Trigonal BaCa2Zn2Ga2 from first principles

The starting structure is a calculated one from the Alexandria database (agm004551421).

The geometry is from r2SCAN (VASP, 520 eV cutoff) under symmetry constraints. Single-point runs followed with LDA+SOC (GPAW). Values from PBEsol (VASP) and the machine-learned potential PET-OMat-S follow a separate relaxation.

Computing times, on virtual CPUs of a shared Intel Xeon server
Method | k-points | One run
r2SCAN (VASP) | 10×10×10 | not given
r2SCAN (GPAW) | 10×10×10 | 33 min on 8 CPUs
PBEsol (VASP) | 10×10×10 | not given
LDA+SOC (GPAW) | 10×10×10 | 7.3 min on 6 CPUs
rSCAN (VASP) | 10×10×10 | not given
SCAN+rVV10 (VASP) | 10×10×10 | not given
PET-OMat-S | n/a | under 1 s on 1 CPU
One run is the wall time to compute the 7-atom cell from scratch, at fixed geometry with those k-points, plus any analysis of its bands, orbitals and charges, which differs between methods.

The density of states is a broadened average over interpolated bands, and can be 20% or more from the value at the Fermi level itself.

{"space_group": "R-3m (No. 166, hexagonal axes)", "abc_angstrom": [4.599, 4.599, 30.846], "angles": [90, 90, 120], "sites": [["Ca", "6c", 0, 0, 0.128], ["Zn", "6c", 0, 0, 0.413], ["Ga", "6c", 0, 0, 0.2519], ["Ba", "3a", 0, 0, 0]]}

Property | Method and value
Formation energy (eV/atom) | r2SCAN gives −0.410, PBEsol gives −0.349, PET-OMat-S gives −0.338
Volume per atom (Å³) | r2SCAN gives 26.91, PBEsol gives 26.00, PET-OMat-S gives 27.43
Bulk modulus (GPa) | PET-OMat-S gives 31
Density of states at E_F (states/eV per atom) | r2SCAN gives 0.40, PBEsol gives 0.49, LDA+SOC gives 0.49

It has no band gap in r2SCAN.

At 0 K, PET-OMat-S finds no imaginary vibration in a supercell of 28 atoms.